In4Al2As5Sb (Cm)

The starting structure is that of InAs (F-43m), with 1/3 of the In replaced by Al and 1/6 of the As replaced by Sb in one ordered arrangement.

Method
VASP relaxed the cell in r2SCAN, with PBE PAW potentials (Al, As, In_d, Sb), a 450 eV cutoff, Gaussian smearing of 0.02 eV. That geometry also served for the hybrid HSE06 (VASP). A copy was also relaxed with PBEsol (GPAW).

Computing times, on virtual CPUs of a shared server
Method | k-points | One run
r2SCAN (VASP) | 6×6×2 | not given
r2SCAN (GPAW) | 6×6×2 | 21 min on 8 CPUs
PBEsol (GPAW) | 6×6×2 | 3.1 min on 4 CPUs
SCAN (VASP) | 6×6×2 | not given
HSE06 (VASP) | 3×3×1 | not given
One run is the wall time to compute the 12-atom cell from scratch, at fixed geometry with those k-points, plus any analysis of its bands, orbitals and charges, which differs between methods.

Properties
Property | Method and value
Band gap (eV) | r2SCAN gives 0.59, HSE06 gives 0.94, PBEsol gives 0.15
Formation energy (eV/atom) | r2SCAN gives −0.418, PBEsol gives −0.236
Volume per atom (Å³) | r2SCAN gives 27.51, PBEsol gives 27.18
Harmonic-mean electron mass (m_e) | r2SCAN gives 0.051
Harmonic-mean hole mass (m_e) | r2SCAN gives 0.11

In r2SCAN the gap is direct; the valence edge is mainly As p and Sb p; the conduction edge is mainly As s and In s. The tight-binding model GFN1-xTB has no result, as it failed a test of convergence.

Stability
At 0 K, the machine-learned potential PET-OMAD-S finds no imaginary vibration in a supercell of 48 atoms.

Structure
The crystal is monoclinic, Cm (No. 8), with a = 14.126 Å, b = 4.277 Å, c = 12.090 Å, β = 115.3°. Its sites are Al 2a (0.8343, 0, 0.8058), 2a (0.8324, 0, 0.2898); As 2a (0.9936, 0, 0.9968), 2a (0.6734, 0, 0.8357), 2a (0.9929, 0, 0.4844), 2a (0.6734, 0, 0.3253), 2a (0.3324, 0, 0.1797); In 2a (0.1668, 0, 0.9618), 2a (0.5065, 0, 0.6201), 2a (0.1639, 0, 0.4473), 2a (0.4961, 0, 0.1253); Sb 2a (0.3342, 0, 0.6780).